Relaxed structures: Hf3Ta2NbC6

In Hf3Ta2NbC6, one Ta atom in 6 (site 1 of 2) was replaced by Sc or V. All runs used one cell of 36 atoms, in which the atoms and the lattice relaxed.

Sc substituting for Ta (site 1 of 2) in Hf3Ta2NbC6 (P3m1), 1 in 6, relaxed in r2SCAN:
{"group": "P31m", "cell": {"a": 5.58, "c": 15.791}, "sites": [["C", "1a", 0, 0, 0.246], ["C", "1a", 0, 0, 0.7506], ["C", "2b", "1/3", "2/3", 0.245], ["C", "2b", "1/3", "2/3", 0.7508], ["C", "3c", 0, 0.3331, 0.417], ["C", "3c", 0, 0.3412, 0.922], ["C", "3c", 0, 0.6628, 0.0857], ["C", "3c", 0, 0.667, 0.5795], ["Hf", "3c", 0, 0.3339, 0.6651], ["Hf", "3c", 0, 0.6668, 0.3322], ["Hf", "3c", 0, 0.6682, 0.8358], ["Nb", "1a", 0, 0, 0.4985], ["Nb", "2b", "1/3", "2/3", 0.4982], ["Sc", "1a", 0, 0, 0.0034], ["Ta", "2b", "1/3", "2/3", 0.0031], ["Ta", "3c", 0, 0.3303, 0.1652]]}

Sc substituting for Ta (site 1 of 2) in Hf3Ta2NbC6 (P3m1), 1 in 6, relaxed in PBEsol:
{"group": "P31m", "cell": {"a": 5.542, "c": 15.69}, "sites": [["C", "1a", 0, 0, 0.2461], ["C", "1a", 0, 0, 0.7505], ["C", "2b", "1/3", "2/3", 0.2452], ["C", "2b", "1/3", "2/3", 0.7507], ["C", "3c", 0, 0.3331, 0.4174], ["C", "3c", 0, 0.3402, 0.922], ["C", "3c", 0, 0.6634, 0.0854], ["C", "3c", 0, 0.6669, 0.5793], ["Hf", "3c", 0, 0.3339, 0.665], ["Hf", "3c", 0, 0.6668, 0.3322], ["Hf", "3c", 0, 0.6682, 0.8358], ["Nb", "1a", 0, 0, 0.4984], ["Nb", "2b", "1/3", "2/3", 0.4982], ["Sc", "1a", 0, 0, 0.0034], ["Ta", "2b", "1/3", "2/3", 0.0031], ["Ta", "3c", 0, 0.3305, 0.1653]]}

Sc substituting for Ta (site 1 of 2) in Hf3Ta2NbC6 (P3m1), 1 in 6, relaxed in r2SCAN+SOC:
{"group": "P31m", "cell": {"a": 5.577, "c": 15.783}, "sites": [["C", "1a", 0, 0, 0.246], ["C", "1a", 0, 0, 0.7507], ["C", "2b", "1/3", "2/3", 0.245], ["C", "2b", "1/3", "2/3", 0.7508], ["C", "3c", 0, 0.3331, 0.417], ["C", "3c", 0, 0.3412, 0.922], ["C", "3c", 0, 0.6627, 0.0856], ["C", "3c", 0, 0.667, 0.5796], ["Hf", "3c", 0, 0.3339, 0.6652], ["Hf", "3c", 0, 0.6668, 0.3321], ["Hf", "3c", 0, 0.6682, 0.8358], ["Nb", "1a", 0, 0, 0.4985], ["Nb", "2b", "1/3", "2/3", 0.4982], ["Sc", "1a", 0, 0, 0.0033], ["Ta", "2b", "1/3", "2/3", 0.0031], ["Ta", "3c", 0, 0.3304, 0.1652]]}

V substituting for Ta (site 1 of 2) in Hf3Ta2NbC6 (P3m1), 1 in 6, relaxed in r2SCAN:
{"group": "P31m", "cell": {"a": 5.558, "c": 15.716}, "sites": [["C", "1a", 0, 0, 0.2428], ["C", "1a", 0, 0, 0.7534], ["C", "2b", "1/3", "2/3", 0.2436], ["C", "2b", "1/3", "2/3", 0.7524], ["C", "3c", 0, 0.3333, 0.4159], ["C", "3c", 0, 0.3341, 0.9248], ["C", "3c", 0, 0.6667, 0.5802], ["C", "3c", 0, 0.6692, 0.0826], ["Hf", "3c", 0, 0.334, 0.6659], ["Hf", "3c", 0, 0.6661, 0.3313], ["Hf", "3c", 0, 0.668, 0.838], ["Nb", "1a", 0, 0, 0.4985], ["Nb", "2b", "1/3", "2/3", 0.4985], ["Ta", "2b", "1/3", "2/3", 0.0031], ["Ta", "3c", 0, 0.3332, 0.1617], ["V", "1a", 0, 0, 0.0084]]}

V substituting for Ta (site 1 of 2) in Hf3Ta2NbC6 (P3m1), 1 in 6, relaxed in PBEsol:
{"group": "P31m", "cell": {"a": 5.52, "c": 15.619}, "sites": [["C", "1a", 0, 0, 0.2431], ["C", "1a", 0, 0, 0.7531], ["C", "2b", "1/3", "2/3", 0.2437], ["C", "2b", "1/3", "2/3", 0.7523], ["C", "3c", 0, 0.3319, 0.9249], ["C", "3c", 0, 0.3333, 0.4164], ["C", "3c", 0, 0.6667, 0.58], ["C", "3c", 0, 0.6703, 0.0823], ["Hf", "3c", 0, 0.3338, 0.6659], ["Hf", "3c", 0, 0.6664, 0.3313], ["Hf", "3c", 0, 0.6675, 0.838], ["Nb", "1a", 0, 0, 0.4985], ["Nb", "2b", "1/3", "2/3", 0.4984], ["Ta", "2b", "1/3", "2/3", 0.0034], ["Ta", "3c", 0, 0.3328, 0.162], ["V", "1a", 0, 0, 0.0071]]}

V substituting for Ta (site 1 of 2) in Hf3Ta2NbC6 (P3m1), 1 in 6, relaxed in r2SCAN+SOC:
{"group": "P31m", "cell": {"a": 5.555, "c": 15.708}, "sites": [["C", "1a", 0, 0, 0.2429], ["C", "1a", 0, 0, 0.7534], ["C", "2b", "1/3", "2/3", 0.2436], ["C", "2b", "1/3", "2/3", 0.7524], ["C", "3c", 0, 0.3333, 0.4159], ["C", "3c", 0, 0.3342, 0.9248], ["C", "3c", 0, 0.6667, 0.5803], ["C", "3c", 0, 0.6691, 0.0826], ["Hf", "3c", 0, 0.334, 0.666], ["Hf", "3c", 0, 0.6661, 0.3313], ["Hf", "3c", 0, 0.668, 0.838], ["Nb", "1a", 0, 0, 0.4985], ["Nb", "2b", "1/3", "2/3", 0.4985], ["Ta", "2b", "1/3", "2/3", 0.003], ["Ta", "3c", 0, 0.3334, 0.1617], ["V", "1a", 0, 0, 0.0085]]}
